Relaxed structures: BiSeO

In BiSeO, every Bi atom was replaced by As or Sb. Each began in the structure of BiSeO, and the atoms and the lattice relaxed within its symmetry.

BiSeO (I4/mmm), relaxed in LDA (VASP):
{"group": "I4/mmm", "cell": {"a": 3.95, "c": 15.243}, "sites": [["Bi", "4e", 0, 0, 0.1677], ["O", "4d", 0, 0.5, 0.25], ["Se", "4e", 0, 0, 0.4231]]}

AsSeO (I4/mmm), unstable to distortion according to a learned potential, relaxed in HSE06 (our DFT code):
{"group": "I4/mmm", "cell": {"a": 3.639, "c": 14.718}, "sites": [["As", "4e", 0, 0, 0.1743], ["O", "4d", 0, 0.5, 0.25], ["Se", "4e", 0, 0, 0.4212]]}

SbSeO (I4/mmm), unstable to distortion according to a learned potential, relaxed in LDA (VASP):
{"group": "I4/mmm", "cell": {"a": 3.835, "c": 15.003}, "sites": [["O", "4d", 0, 0.5, 0.25], ["Sb", "4e", 0, 0, 0.1691], ["Se", "4e", 0, 0, 0.4218]]}

SbSeO (I4/mmm), unstable to distortion according to a learned potential, relaxed in HSE06 (our DFT code):
{"group": "I4/mmm", "cell": {"a": 3.865, "c": 15.288}, "sites": [["O", "4d", 0, 0.5, 0.25], ["Sb", "4e", 0, 0, 0.1707], ["Se", "4e", 0, 0, 0.4237]]}

SbSeO (I4/mmm), held on the lattice of BiSeO, relaxed in HSE06 (our DFT code):
{"group": "I4/mmm", "cell": {"a": 3.979, "c": 15.53}, "sites": [["O", "4d", 0, 0.5, 0.25], ["Sb", "4e", 0, 0, 0.1733], ["Se", "4e", 0, 0, 0.4241]]}
